Relaxed structures: LaIn2BiTe4

Biaxial strain was applied to LaIn2BiTe4 in the (001) plane. Positive strain is tensile. Indices refer to the conventional cell of the ordered crystal (P2/m). On the hexagonal axes of the simpler crystal in which La and Bi aren't told apart, (001) is of the type {0001}. The atoms and the rest of the lattice relaxed, so that the only stress is the imposed one.

LaIn2BiTe4 (P2/m), relaxed in PBEsol (our DFT code):
{"group": "P2/m", "cell": {"a": 7.841, "b": 4.494, "c": 8.12, "beta": 108.56}, "sites": [["Bi", "1e", 0.5, 0.5, 0], ["In", "1f", 0, 0.5, 0.5], ["In", "1g", 0.5, 0, 0.5], ["La", "1a", 0, 0, 0], ["Te", "2m", 0.2567, 0, 0.7625], ["Te", "2n", 0.2468, 0.5, 0.2384]]}

LaIn2BiTe4 (P2/m), relaxed in BEEF-vdW (VASP):
{"group": "P2/m", "cell": {"a": 8.07, "b": 4.654, "c": 8.514, "beta": 108.5}, "sites": [["Bi", "1e", 0.5, 0.5, 0], ["In", "1f", 0, 0.5, 0.5], ["In", "1g", 0.5, 0, 0.5], ["La", "1a", 0, 0, 0], ["Te", "2m", 0.2606, 0, 0.7745], ["Te", "2n", 0.2435, 0.5, 0.2258]]}

LaIn2BiTe4 (P2/m), relaxed in HISS (our DFT code):
{"group": "P2/m", "cell": {"a": 7.954, "b": 4.559, "c": 8.367, "beta": 108.4}, "sites": [["Bi", "1e", 0.5, 0.5, 0], ["In", "1f", 0, 0.5, 0.5], ["In", "1g", 0.5, 0, 0.5], ["La", "1a", 0, 0, 0], ["Te", "2m", 0.2633, 0, 0.7737], ["Te", "2n", 0.2478, 0.5, 0.228]]}

LaIn2BiTe4 (P2/m), relaxed in LDA (CP2K):
{"group": "P2/m", "cell": {"a": 7.804, "b": 4.457, "c": 8.039, "beta": 108.6}, "sites": [["Bi", "1e", 0.5, 0.5, 0], ["In", "1f", 0, 0.5, 0.5], ["In", "1g", 0.5, 0, 0.5], ["La", "1a", 0, 0, 0], ["Te", "2m", 0.2548, 0, 0.7587], ["Te", "2n", 0.247, 0.5, 0.2423]]}

LaIn2BiTe4 (P2/m), +1.2% biaxial strain in the (001) plane, relaxed in r2SCAN (our DFT code):
{"group": "P2/m", "cell": {"a": 8.069, "b": 4.646, "c": 8.184, "beta": 109.14}, "sites": [["Bi", "1e", 0.5, 0.5, 0], ["In", "1f", 0, 0.5, 0.5], ["In", "1g", 0.5, 0, 0.5], ["La", "1a", 0, 0, 0], ["Te", "2m", 0.2601, 0, 0.7689], ["Te", "2n", 0.2467, 0.5, 0.232]]}

LaIn2BiTe4 (P2/m), +1.2% biaxial strain in the (001) plane, relaxed in PBEsol (our DFT code):
{"group": "P2/m", "cell": {"a": 7.935, "b": 4.548, "c": 8.029, "beta": 109.02}, "sites": [["Bi", "1e", 0.5, 0.5, 0], ["In", "1f", 0, 0.5, 0.5], ["In", "1g", 0.5, 0, 0.5], ["La", "1a", 0, 0, 0], ["Te", "2m", 0.2575, 0, 0.7635], ["Te", "2n", 0.2469, 0.5, 0.2371]]}

LaIn2BiTe4 (P2/m), +1.2% biaxial strain in the (001) plane, relaxed in BEEF-vdW (VASP):
{"group": "P2/m", "cell": {"a": 8.166, "b": 4.71, "c": 8.424, "beta": 108.92}, "sites": [["Bi", "1e", 0.5, 0.5, 0], ["In", "1f", 0, 0.5, 0.5], ["In", "1g", 0.5, 0, 0.5], ["La", "1a", 0, 0, 0], ["Te", "2m", 0.2609, 0, 0.775], ["Te", "2n", 0.2434, 0.5, 0.225]]}

LaIn2BiTe4 (P2/m), +1.2% biaxial strain in the (001) plane, relaxed in HISS (our DFT code):
{"group": "P2/m", "cell": {"a": 8.05, "b": 4.613, "c": 8.295, "beta": 108.81}, "sites": [["Bi", "1e", 0.5, 0.5, 0], ["In", "1f", 0, 0.5, 0.5], ["In", "1g", 0.5, 0, 0.5], ["La", "1a", 0, 0, 0], ["Te", "2m", 0.2635, 0, 0.7744], ["Te", "2n", 0.2475, 0.5, 0.2268]]}

LaIn2BiTe4 (P2/m), +1.2% biaxial strain in the (001) plane, relaxed in LDA (CP2K):
{"group": "P2/m", "cell": {"a": 7.897, "b": 4.509, "c": 7.943, "beta": 108.99}, "sites": [["Bi", "1e", 0.5, 0.5, 0], ["In", "1f", 0, 0.5, 0.5], ["In", "1g", 0.5, 0, 0.5], ["La", "1a", 0, 0, 0], ["Te", "2m", 0.2551, 0, 0.7591], ["Te", "2n", 0.2472, 0.5, 0.2413]]}

LaIn2BiTe4 (P2/m), +2.4% biaxial strain in the (001) plane, relaxed in r2SCAN (our DFT code):
{"group": "P2/m", "cell": {"a": 8.09, "b": 4.701, "c": 8.164, "beta": 109.57}, "sites": [["Bi", "1f", 0, 0.5, 0.5], ["In", "1e", 0.5, 0.5, 0], ["In", "1g", 0.5, 0, 0.5], ["La", "1a", 0, 0, 0], ["Te", "2m", 0.2308, 0, 0.7396], ["Te", "2n", 0.2311, 0.5, 0.2465]]}

LaIn2BiTe4 (P2/m), +2.4% biaxial strain in the (001) plane, relaxed in PBEsol (our DFT code):
{"group": "P2/m", "cell": {"a": 7.927, "b": 4.601, "c": 8.029, "beta": 109.48}, "sites": [["Bi", "1f", 0, 0.5, 0.5], ["In", "1e", 0.5, 0.5, 0], ["In", "1g", 0.5, 0, 0.5], ["La", "1a", 0, 0, 0], ["Te", "2m", 0.236, 0, 0.7422], ["Te", "2n", 0.2362, 0.5, 0.247]]}

LaIn2BiTe4 (P2/m), +2.4% biaxial strain in the (001) plane, relaxed in BEEF-vdW (VASP):
{"group": "P2/m", "cell": {"a": 8.263, "b": 4.766, "c": 8.328, "beta": 109.31}, "sites": [["Bi", "1e", 0.5, 0.5, 0], ["In", "1f", 0, 0.5, 0.5], ["In", "1g", 0.5, 0, 0.5], ["La", "1a", 0, 0, 0], ["Te", "2m", 0.2613, 0, 0.7754], ["Te", "2n", 0.2431, 0.5, 0.2241]]}

LaIn2BiTe4 (P2/m), +2.4% biaxial strain in the (001) plane, relaxed in HISS (our DFT code):
{"group": "P2/m", "cell": {"a": 8.145, "b": 4.668, "c": 8.22, "beta": 109.23}, "sites": [["Bi", "1e", 0.5, 0.5, 0], ["In", "1f", 0, 0.5, 0.5], ["In", "1g", 0.5, 0, 0.5], ["La", "1a", 0, 0, 0], ["Te", "2m", 0.2636, 0, 0.775], ["Te", "2n", 0.2472, 0.5, 0.2257]]}

LaIn2BiTe4 (P2/m), +2.4% biaxial strain in the (001) plane, relaxed in LDA (CP2K):
{"group": "P2/m", "cell": {"a": 7.846, "b": 4.563, "c": 7.991, "beta": 109.46}, "sites": [["Bi", "1f", 0, 0.5, 0.5], ["In", "1e", 0.5, 0.5, 0], ["In", "1g", 0.5, 0, 0.5], ["La", "1a", 0, 0, 0], ["Te", "2m", 0.2404, 0, 0.7445], ["Te", "2n", 0.2406, 0.5, 0.2471]]}

LaIn2BiTe4 (P2/m), +3.6% biaxial strain in the (001) plane, relaxed in r2SCAN (our DFT code):
{"group": "P2/m", "cell": {"a": 7.993, "b": 4.756, "c": 8.26, "beta": 110.05}, "sites": [["Bi", "1f", 0, 0.5, 0.5], ["In", "1e", 0.5, 0.5, 0], ["In", "1g", 0.5, 0, 0.5], ["La", "1a", 0, 0, 0], ["Te", "2m", 0.2305, 0, 0.7394], ["Te", "2n", 0.2304, 0.5, 0.2463]]}

LaIn2BiTe4 (P2/m), +3.6% biaxial strain in the (001) plane, relaxed in PBEsol (our DFT code):
{"group": "P2/m", "cell": {"a": 7.822, "b": 4.655, "c": 8.123, "beta": 109.97}, "sites": [["Bi", "1f", 0, 0.5, 0.5], ["In", "1e", 0.5, 0.5, 0], ["In", "1g", 0.5, 0, 0.5], ["La", "1a", 0, 0, 0], ["Te", "2m", 0.2357, 0, 0.7419], ["Te", "2n", 0.2354, 0.5, 0.2469]]}

LaIn2BiTe4 (P2/m), +3.6% biaxial strain in the (001) plane, relaxed in BEEF-vdW (VASP):
{"group": "P2/m", "cell": {"a": 8.23, "b": 4.821, "c": 8.36, "beta": 109.77}, "sites": [["Bi", "1f", 0, 0.5, 0.5], ["In", "1e", 0.5, 0.5, 0], ["In", "1g", 0.5, 0, 0.5], ["La", "1a", 0, 0, 0], ["Te", "2m", 0.2243, 0, 0.7386], ["Te", "2n", 0.2234, 0.5, 0.243]]}

LaIn2BiTe4 (P2/m), +3.6% biaxial strain in the (001) plane, relaxed in HISS (our DFT code):
{"group": "P2/m", "cell": {"a": 8.101, "b": 4.723, "c": 8.241, "beta": 109.75}, "sites": [["Bi", "1f", 0, 0.5, 0.5], ["In", "1e", 0.5, 0.5, 0], ["In", "1g", 0.5, 0, 0.5], ["La", "1a", 0, 0, 0], ["Te", "2m", 0.2253, 0, 0.7365], ["Te", "2n", 0.2255, 0.5, 0.2472]]}

LaIn2BiTe4 (P2/m), +3.6% biaxial strain in the (001) plane, relaxed in LDA (CP2K):
{"group": "P2/m", "cell": {"a": 7.745, "b": 4.616, "c": 8.084, "beta": 109.98}, "sites": [["Bi", "1f", 0, 0.5, 0.5], ["In", "1e", 0.5, 0.5, 0], ["In", "1g", 0.5, 0, 0.5], ["La", "1a", 0, 0, 0], ["Te", "2m", 0.2398, 0, 0.7439], ["Te", "2n", 0.24, 0.5, 0.247]]}

LaIn2BiTe4 (P2/m), +3.6% biaxial strain in the (001) plane, other dimensions held, relaxed in r2SCAN (our DFT code):
{"group": "P2/m", "cell": {"a": 8.26, "b": 4.756, "c": 8.308, "beta": 109.31}, "sites": [["Bi", "1e", 0.5, 0.5, 0], ["In", "1f", 0, 0.5, 0.5], ["In", "1g", 0.5, 0, 0.5], ["La", "1a", 0, 0, 0], ["Te", "2m", 0.2632, 0, 0.7761], ["Te", "2n", 0.2452, 0.5, 0.2243]]}

LaIn2BiTe4 (P2/m), +3.6% biaxial strain in the (001) plane, other dimensions held, relaxed in PBEsol (our DFT code):
{"group": "P2/m", "cell": {"a": 8.123, "b": 4.655, "c": 8.151, "beta": 109.18}, "sites": [["Bi", "1e", 0.5, 0.5, 0], ["In", "1f", 0, 0.5, 0.5], ["In", "1g", 0.5, 0, 0.5], ["La", "1a", 0, 0, 0], ["Te", "2m", 0.2608, 0, 0.7709], ["Te", "2n", 0.2456, 0.5, 0.2294]]}

LaIn2BiTe4 (P2/m), +3.6% biaxial strain in the (001) plane, other dimensions held, relaxed in BEEF-vdW (VASP):
{"group": "P2/m", "cell": {"a": 8.36, "b": 4.821, "c": 8.545, "beta": 109.09}, "sites": [["Bi", "1e", 0.5, 0.5, 0], ["In", "1f", 0, 0.5, 0.5], ["In", "1g", 0.5, 0, 0.5], ["La", "1a", 0, 0, 0], ["Te", "2m", 0.2636, 0, 0.7816], ["Te", "2n", 0.2417, 0.5, 0.218]]}

LaIn2BiTe4 (P2/m), +3.6% biaxial strain in the (001) plane, other dimensions held, relaxed in HISS (our DFT code):
{"group": "P2/m", "cell": {"a": 8.241, "b": 4.723, "c": 8.398, "beta": 109.0}, "sites": [["Bi", "1e", 0.5, 0.5, 0], ["In", "1f", 0, 0.5, 0.5], ["In", "1g", 0.5, 0, 0.5], ["La", "1a", 0, 0, 0], ["Te", "2m", 0.2665, 0, 0.7814], ["Te", "2n", 0.2464, 0.5, 0.2202]]}

LaIn2BiTe4 (P2/m), +3.6% biaxial strain in the (001) plane, other dimensions held, relaxed in LDA (CP2K):
{"group": "P2/m", "cell": {"a": 8.071, "b": 4.616, "c": 8.084, "beta": 109.22}, "sites": [["Bi", "1f", 0, 0.5, 0.5], ["In", "1e", 0.5, 0.5, 0], ["In", "1g", 0.5, 0, 0.5], ["La", "1a", 0, 0, 0], ["Te", "2m", 0.2332, 0, 0.7414], ["Te", "2n", 0.2336, 0.5, 0.246]]}
